VSnTiSe6 (P3m1)

This crystal was derived from VSnPtSe6 (P3m1; itself made from SnSe2 by substitution) by replacing Pt by Ti.

The geometry is from rev-vdW-DF2 (VASP, 500 eV cutoff) under symmetry constraints.

Computing times, on virtual CPUs of a shared server
Method | k-points | One run
rev-vdW-DF2 (VASP) | 9×9×2 | 2.8 min on 16 CPUs
One run is the wall time to compute the 9-atom cell from scratch, at fixed geometry with those k-points, plus any analysis of its bands, orbitals and charges, which differs between methods.

A machine-learned potential finds that this structure, once disturbed, distorts and gains at least 8 meV per atom. The density of states is a broadened average over interpolated bands, and can be 20% or more from the value at the Fermi level itself. The spins were started parallel, and another order may lie lower.

{"space_group": "P3m1 (No. 156)", "abc_angstrom": [3.621, 3.621, 17.943], "angles": [90, 90, 120], "sites": [["V", "1a", 0, 0, 0.6709], ["Se", "1c", 0.6667, 0.3333, 0.2418], ["Se", "1b", 0.3333, 0.6667, 0.0776], ["Se", "1c", 0.6667, 0.3333, 0.5902], ["Se", "1b", 0.3333, 0.6667, 0.4292], ["Se", "1c", 0.6667, 0.3333, 0.9094], ["Se", "1b", 0.3333, 0.6667, 0.7517], ["Sn", "1a", 0, 0, 0.3355], ["Ti", "1a", 0, 0, 0.9936]]}

Property | rev-vdW-DF2
Formation energy (eV/atom) | −0.673
Spin moment per atom (μB) | 0.12
Volume per atom (Å³) | 22.63
Density of states at E_F (states/eV per atom) | 0.40

It has no band gap in rev-vdW-DF2, and the states at the Fermi level are mainly V d and Se p.